Relaxed structures: VMo2S4

In VMo2S4, one V atom in 4 was replaced by Ti, Cr or Ta. All runs used one cell of 28 atoms, in which the atoms and the lattice relaxed.

VMo2S4 (P-1), spin-polarized, relaxed in PBEsol:
{"group": "P-1", "cell": {"a": 3.14, "b": 5.949, "c": 6.486, "alpha": 113.4, "beta": 103.99, "gamma": 90.05}, "sites": [["Mo", "2i", 0.2586, 0.3142, 0.5179], ["S", "2i", 0.1021, 0.4369, 0.204], ["S", "2i", 0.3637, 0.0295, 0.7272], ["V", "1a", 0, 0, 0]]}

Ti substituting for V in VMo2S4 (P-1), 1 in 4, spin-polarized, relaxed in PBEsol:
{"group": "P-1", "cell": {"a": 6.746, "b": 6.876, "c": 10.103, "alpha": 79.65, "beta": 82.0, "gamma": 70.99}, "sites": [["Mo", "2i", 0.0806, 0.6012, 0.8792], ["Mo", "2i", 0.1558, 0.1553, 0.3621], ["Mo", "2i", 0.3461, 0.3451, 0.1402], ["Mo", "2i", 0.4189, 0.8982, 0.6189], ["S", "2i", 0.054, 0.5147, 0.2837], ["S", "2i", 0.0695, 0.962, 0.7636], ["S", "2i", 0.1854, 0.7883, 0.4851], ["S", "2i", 0.2036, 0.2445, 0.9699], ["S", "2i", 0.2985, 0.2586, 0.5316], ["S", "2i", 0.3162, 0.7071, 0.0145], ["S", "2i", 0.4285, 0.538, 0.7333], ["S", "2i", 0.4473, 0.9857, 0.218], ["Ti", "1a", 0, 0, 0], ["V", "1h", 0.5, 0.5, 0.5], ["V", "2i", 0.2532, 0.7477, 0.2526]]}

Ti substituting for V in VMo2S4 (P-1), 1 in 4, spin-polarized, relaxed in HSE06:
{"group": "P-1", "cell": {"a": 6.777, "b": 7.102, "c": 10.424, "alpha": 77.94, "beta": 80.96, "gamma": 72.4}, "sites": [["Mo", "2i", 0.0695, 0.6098, 0.8743], ["Mo", "2i", 0.1468, 0.1571, 0.353], ["Mo", "2i", 0.353, 0.343, 0.1476], ["Mo", "2i", 0.4322, 0.888, 0.6247], ["S", "2i", 0.0598, 0.5033, 0.2814], ["S", "2i", 0.074, 0.9507, 0.7656], ["S", "2i", 0.1928, 0.8049, 0.4884], ["S", "2i", 0.2064, 0.2638, 0.9747], ["S", "2i", 0.292, 0.2362, 0.5271], ["S", "2i", 0.3079, 0.6933, 0.011], ["S", "2i", 0.4268, 0.5469, 0.7335], ["S", "2i", 0.4412, 0.997, 0.2191], ["Ti", "1a", 0, 0, 0], ["V", "1h", 0.5, 0.5, 0.5], ["V", "2i", 0.2501, 0.7504, 0.2503]]}

Cr substituting for V in VMo2S4 (P-1), 1 in 4, spin-polarized, relaxed in PBEsol:
{"group": "P-1", "cell": {"a": 6.735, "b": 6.83, "c": 10.064, "alpha": 80.03, "beta": 81.97, "gamma": 70.84}, "sites": [["Cr", "1a", 0, 0, 0], ["Mo", "2i", 0.0821, 0.6006, 0.8815], ["Mo", "2i", 0.1563, 0.1549, 0.3614], ["Mo", "2i", 0.3432, 0.3451, 0.137], ["Mo", "2i", 0.4168, 0.8996, 0.6196], ["S", "2i", 0.0518, 0.5153, 0.2832], ["S", "2i", 0.0682, 0.9632, 0.7673], ["S", "2i", 0.1846, 0.7895, 0.4863], ["S", "2i", 0.2033, 0.2385, 0.9672], ["S", "2i", 0.298, 0.2604, 0.5312], ["S", "2i", 0.3138, 0.712, 0.0153], ["S", "2i", 0.4294, 0.539, 0.7344], ["S", "2i", 0.4489, 0.984, 0.2164], ["V", "1h", 0.5, 0.5, 0.5], ["V", "2i", 0.2524, 0.748, 0.252]]}

Cr substituting for V in VMo2S4 (P-1), 1 in 4, spin-polarized, relaxed in HSE06:
{"group": "P-1", "cell": {"a": 6.791, "b": 7.112, "c": 10.398, "alpha": 78.07, "beta": 80.74, "gamma": 71.77}, "sites": [["Cr", "1a", 0, 0, 0], ["Mo", "2i", 0.0663, 0.6126, 0.8761], ["Mo", "2i", 0.1472, 0.1574, 0.3526], ["Mo", "2i", 0.3536, 0.3425, 0.1477], ["Mo", "2i", 0.4313, 0.8902, 0.6255], ["S", "2i", 0.0572, 0.5039, 0.281], ["S", "2i", 0.0692, 0.9558, 0.7676], ["S", "2i", 0.1932, 0.8064, 0.4893], ["S", "2i", 0.2143, 0.2681, 0.9721], ["S", "2i", 0.2917, 0.2381, 0.5261], ["S", "2i", 0.3042, 0.6987, 0.0126], ["S", "2i", 0.4256, 0.5508, 0.734], ["S", "2i", 0.4421, 0.995, 0.2187], ["V", "1h", 0.5, 0.5, 0.5], ["V", "2i", 0.2521, 0.7472, 0.2525]]}

Ta substituting for V in VMo2S4 (P-1), 1 in 4, spin-polarized, relaxed in PBEsol:
{"group": "P-1", "cell": {"a": 6.744, "b": 6.898, "c": 10.098, "alpha": 79.37, "beta": 82.26, "gamma": 71.05}, "sites": [["Mo", "2i", 0.0827, 0.6003, 0.8783], ["Mo", "2i", 0.1543, 0.1575, 0.3634], ["Mo", "2i", 0.3441, 0.3478, 0.1412], ["Mo", "2i", 0.4203, 0.8966, 0.6178], ["S", "2i", 0.0523, 0.5172, 0.2834], ["S", "2i", 0.0743, 0.9588, 0.7611], ["S", "2i", 0.1854, 0.7886, 0.4828], ["S", "2i", 0.2031, 0.2453, 0.9709], ["S", "2i", 0.2983, 0.2581, 0.533], ["S", "2i", 0.3202, 0.7053, 0.013], ["S", "2i", 0.4325, 0.5343, 0.7335], ["S", "2i", 0.4436, 0.9891, 0.2185], ["Ta", "1a", 0, 0, 0], ["V", "1h", 0.5, 0.5, 0.5], ["V", "2i", 0.244, 0.7575, 0.2452]]}

Ta substituting for V in VMo2S4 (P-1), 1 in 4, spin-polarized, relaxed in HSE06 (doubtful):
{"group": "P-1", "cell": {"a": 6.777, "b": 7.077, "c": 10.421, "alpha": 78.44, "beta": 81.16, "gamma": 72.2}, "sites": [["Mo", "2i", 0.0796, 0.6014, 0.8802], ["Mo", "2i", 0.1541, 0.1533, 0.3595], ["Mo", "2i", 0.346, 0.3423, 0.1449], ["Mo", "2i", 0.4298, 0.8907, 0.6222], ["S", "2i", 0.056, 0.5015, 0.2805], ["S", "2i", 0.0758, 0.954, 0.7655], ["S", "2i", 0.1888, 0.7994, 0.4872], ["S", "2i", 0.2012, 0.2548, 0.9752], ["S", "2i", 0.2951, 0.2403, 0.5294], ["S", "2i", 0.3125, 0.7014, 0.0119], ["S", "2i", 0.4318, 0.5433, 0.7347], ["S", "2i", 0.4424, 0.9954, 0.2203], ["Ta", "1a", 0, 0, 0], ["V", "1h", 0.5, 0.5, 0.5], ["V", "2i", 0.2426, 0.7546, 0.2485]]}
